Relaxed structures: AuCu4Al5

In AuCu4Al5, every Cu atom was replaced by Co or Zn. Each began in the structure of AuCu4Al5, and the atoms and the lattice relaxed within its symmetry.

AuCu4Al5 (Cm), relaxed in PBEsol (VASP):
{"group": "Cm", "cell": {"a": 12.148, "b": 4.111, "c": 7.023, "beta": 125.06}, "sites": [["Al", "2a", 0.0004, 0.5, 0.4881], ["Al", "2a", 0.1219, 0.5, 0.0226], ["Al", "2a", 0.1573, 0, 0.4564], ["Al", "2a", 0.3414, 0.5, 0.5315], ["Al", "2a", 0.3807, 0, 0], ["Au", "2a", 0.1079, 0, 0.7729], ["Cu", "2a", 0.2464, 0.5, 0.753], ["Cu", "2a", 0.2607, 0, 0.2468], ["Cu", "2a", 0.3847, 0.5, 0.2179], ["Cu", "2a", 0.4986, 0.5, 0.0108]]}

AuZn4Al5 (Cm), held on the lattice of AuCu4Al5, relaxed in PBEsol (VASP):
{"group": "Cm", "cell": {"a": 12.148, "b": 4.111, "c": 7.023, "beta": 125.06}, "sites": [["Al", "2a", 0.0013, 0.5, 0.4855], ["Al", "2a", 0.1145, 0.5, 0.0065], ["Al", "2a", 0.158, 0, 0.4658], ["Al", "2a", 0.3402, 0.5, 0.5272], ["Al", "2a", 0.3875, 0, 0.0075], ["Au", "2a", 0.1071, 0, 0.7736], ["Zn", "2a", 0.0006, 0, 0.0115], ["Zn", "2a", 0.2487, 0.5, 0.7574], ["Zn", "2a", 0.258, 0, 0.2487], ["Zn", "2a", 0.3842, 0.5, 0.2164]]}
